Computed properties of TiFe5B2 (Immm)

TiFe5B2 was modelled from HfFe5B2 (Immm) by replacing Hf by Ti.

Structure relaxed by r2SCAN in the program VASP. Relaxed separately: PBEsol (GPAW) and the machine-learned potential PET-OMat-S.

Computing times, on virtual CPUs of a shared AMD EPYC server
Method | k-points | One run
r2SCAN (VASP) | 13×13×13 | not given
PBEsol (GPAW) | 13×13×13 | 11 min on 8 CPUs
RPA@PBEsol (VASP) | n/a | not given
PET-OMat-S | n/a | under 1 s on 1 CPU
PBEsol+DMFT (w2dynamics) | 12×12×12 | not given
One run is the wall time to compute the 8-atom cell from scratch, at fixed geometry with those k-points, plus any analysis of its bands, orbitals and charges, which differs between methods. The RPA's time for a cell covers about twenty starts of its program, on the primitive cell and several k-meshes, which count as one run. DMFT's k-points and times are for primitive cells, which can have fewer atoms, and one run covers its bands and all the iterations of its loop.

r2SCAN tends to overstate a metal's moments. The density of states is a broadened average over interpolated bands, and can be 20% or more from the value at the Fermi level itself. The spins were started parallel, and another order may lie lower.

Orthorhombic, Immm (No. 71), with a = 3.126 Å, b = 6.556 Å, c = 8.350 Å
B 4j (1/2, 0, 0.233)
Fe 2d (0, 1/2, 0), 8l (0, 0.189, 0.342)
Ti 2a (0, 0, 0)

At 0 K, PET-OMat-S finds no imaginary vibration in a supercell of 64 atoms. The RPA's numerical error is about 5 meV per atom in a crystal with a clear gap and 15 in one without (40 in a magnetic metal), or at times three times that, so it doesn't resolve smaller differences. Its formation energies count from magnetic elements whose own energies can be 0.1 to 0.2 eV per atom off. In RPA@PBEsol (VASP), at the r2SCAN geometry and so with some strain energy, this crystal's formation energy from the elements is −0.216 eV/atom.

Property | Method and value
Formation energy (eV/atom) | PBEsol gives −0.290, PET-OMat-S gives −0.261
Spin moment per atom (μB) | PBEsol gives 1.10
Volume per atom (Å³) | PBEsol gives 10.27, PET-OMat-S gives 10.53
Bulk modulus (GPa) | PET-OMat-S gives 181
Density of states at E_F (states/eV per atom) | PBEsol gives 0.70

Dynamical mean-field theory (PBEsol+DMFT in w2dynamics; U = 6.6 eV and J = 0.82 eV on Fe d; U = 3.7 eV and J = 0.57 eV on Ti d) describes the paramagnet at 600 K. Such results depend on U and J. The paramagnet is a bad metal, in which d electrons of Fe scatter too strongly to form quasiparticles, so it has no mass enhancement. It has unscreened d moments of up to 1.5 μB.